Relaxed structures: LuLaPt2Bi2

One point defect at a time was put into LuLaPt2Bi2: Pt vacancy (next to 4 Bi, 1 La and 3 Lu); La-on-Pt antisite (next to 4 Bi, 1 La and 3 Lu); Bi vacancy (10-fold site). The perfect cell has 24 atoms. Its lattice was held, and the atoms relaxed.

A neutral Pt vacancy (next to 4 Bi, 1 La and 3 Lu) in LuLaPt2Bi2 (R3m), 24-atom cell, relaxed in PBE (VASP):
{"group": "R3m", "cell": {"a": 9.608, "c": 23.854}, "sites": [["Bi", "3a", 0, 0, 0.5076], ["Bi", "3a", 0, 0, 0.9977], ["Bi", "9b", 0.1672, 0.3344, 0.8348], ["Bi", "9b", 0.1677, 0.3353, 0.3284], ["La", "3a", 0, 0, 0.7449], ["La", "9b", 0.1697, 0.3395, 0.0826], ["Lu", "3a", 0, 0, 0.2505], ["Lu", "9b", 0.0016, 0.5008, 0.2507], ["Pt", "3a", 0, 0, 0.1303], ["Pt", "9b", 0.0055, 0.5028, 0.62], ["Pt", "9b", 0.1691, 0.3383, 0.4662]]}

A neutral La-on-Pt antisite (next to 4 Bi, 1 La and 3 Lu) in LuLaPt2Bi2 (R3m), 24-atom cell, relaxed in PBE (VASP):
{"group": "R3m", "cell": {"a": 9.608, "c": 23.854}, "sites": [["Bi", "3a", 0, 0, 0.0013], ["Bi", "3a", 0, 0, 0.5015], ["Bi", "9b", 0.0181, 0.509, 0.9979], ["Bi", "9b", 0.1707, 0.3414, 0.8336], ["La", "3a", 0, 0, 0.6297], ["La", "3a", 0, 0, 0.7535], ["La", "9b", 0.1699, 0.3399, 0.0823], ["Lu", "3a", 0, 0, 0.2494], ["Lu", "9b", 0.1823, 0.3646, 0.5797], ["Pt", "3a", 0, 0, 0.1294], ["Pt", "9b", 0.0067, 0.5034, 0.6188], ["Pt", "9b", 0.1689, 0.3379, 0.4661]]}

A neutral Bi vacancy (10-fold site) in LuLaPt2Bi2 (R3m), 24-atom cell, relaxed in PBE (VASP):
{"group": "R3m", "cell": {"a": 9.608, "c": 23.854}, "sites": [["Bi", "3a", 0, 0, 0.0002], ["Bi", "9b", 0.004, 0.502, 0.002], ["Bi", "9b", 0.1685, 0.3371, 0.8308], ["La", "3a", 0, 0, 0.2489], ["La", "9b", 0.0101, 0.5051, 0.2477], ["Lu", "3a", 0, 0, 0.7541], ["Lu", "9b", 0.1681, 0.3362, 0.0832], ["Pt", "3a", 0, 0, 0.1195], ["Pt", "3a", 0, 0, 0.6386], ["Pt", "9b", 0.0023, 0.5012, 0.6299], ["Pt", "9b", 0.1714, 0.3427, 0.4538]]}
